Relaxed structures: Ca4Bi2O

Shear strain was applied to Ca4Bi2O between [001] and [110]. The strain is the decrease of the right angle between them, in hundredths of a radian. Only the atoms relaxed in the strained cells.

Ca4Bi2O (I4/mmm), +2.25% shear strain between [001] and [110], relaxed in HSE06:
{"group": "C2/m", "cell": {"a": 6.701, "b": 6.701, "c": 8.86, "beta": 110.92}, "sites": [["Bi", "4i", 0.1356, 0.5, 0.2811], ["Ca", "4e", 0.25, 0.25, 0], ["Ca", "4i", 0.1582, 0, 0.3268], ["O", "2a", 0, 0, 0]]}

Ca4Bi2O (I4/mmm), +2.25% shear strain between [001] and [110], relaxed in PBEsol:
{"group": "C2/m", "cell": {"a": 6.64, "b": 6.64, "c": 8.757, "beta": 110.99}, "sites": [["Bi", "4i", 0.1356, 0.5, 0.282], ["Ca", "4e", 0.25, 0.25, 0], ["Ca", "4i", 0.157, 0, 0.3252], ["O", "2a", 0, 0, 0]]}

Ca4Bi2O (I4/mmm), +2.25% shear strain between [001] and [110], relaxed in r2SCAN:
{"group": "C2/m", "cell": {"a": 6.698, "b": 6.698, "c": 8.839, "beta": 110.97}, "sites": [["Bi", "4i", 0.1356, 0.5, 0.281], ["Ca", "4e", 0.25, 0.25, 0], ["Ca", "4i", 0.1581, 0, 0.3263], ["O", "2a", 0, 0, 0]]}

Ca4Bi2O (I4/mmm), +4.5% shear strain between [001] and [110], relaxed in HSE06:
{"group": "C2/m", "cell": {"a": 6.702, "b": 6.701, "c": 8.791, "beta": 109.81}, "sites": [["Bi", "4i", 0.1309, 0.5, 0.2814], ["Ca", "4e", 0.25, 0.25, 0], ["Ca", "4i", 0.153, 0, 0.3266], ["O", "2a", 0, 0, 0]]}

Ca4Bi2O (I4/mmm), +4.5% shear strain between [001] and [110], relaxed in PBEsol:
{"group": "C2/m", "cell": {"a": 6.642, "b": 6.64, "c": 8.688, "beta": 109.87}, "sites": [["Bi", "4i", 0.1304, 0.5, 0.2824], ["Ca", "4e", 0.25, 0.25, 0], ["Ca", "4i", 0.1514, 0, 0.325], ["O", "2a", 0, 0, 0]]}

Ca4Bi2O (I4/mmm), +4.5% shear strain between [001] and [110], relaxed in r2SCAN:
{"group": "C2/m", "cell": {"a": 6.699, "b": 6.698, "c": 8.77, "beta": 109.85}, "sites": [["Bi", "4i", 0.131, 0.5, 0.2813], ["Ca", "4e", 0.25, 0.25, 0], ["Ca", "4i", 0.153, 0, 0.3261], ["O", "2a", 0, 0, 0]]}

Ca4Bi2O (I4/mmm), +6.75% shear strain between [001] and [110], relaxed in HSE06:
{"group": "C2/m", "cell": {"a": 6.705, "b": 6.701, "c": 8.723, "beta": 108.68}, "sites": [["Bi", "4i", 0.1263, 0.5, 0.282], ["Ca", "4e", 0.25, 0.25, 0], ["Ca", "4i", 0.1479, 0, 0.3264], ["O", "2a", 0, 0, 0]]}

Ca4Bi2O (I4/mmm), +6.75% shear strain between [001] and [110], relaxed in PBEsol:
{"group": "C2/m", "cell": {"a": 6.644, "b": 6.64, "c": 8.621, "beta": 108.74}, "sites": [["Bi", "4i", 0.1256, 0.5, 0.283], ["Ca", "4e", 0.25, 0.25, 0], ["Ca", "4i", 0.146, 0, 0.3248], ["O", "2a", 0, 0, 0]]}

Ca4Bi2O (I4/mmm), +6.75% shear strain between [001] and [110], relaxed in r2SCAN:
{"group": "C2/m", "cell": {"a": 6.701, "b": 6.698, "c": 8.702, "beta": 108.73}, "sites": [["Bi", "4i", 0.1265, 0.5, 0.2818], ["Ca", "4e", 0.25, 0.25, 0], ["Ca", "4i", 0.1481, 0, 0.3259], ["O", "2a", 0, 0, 0]]}
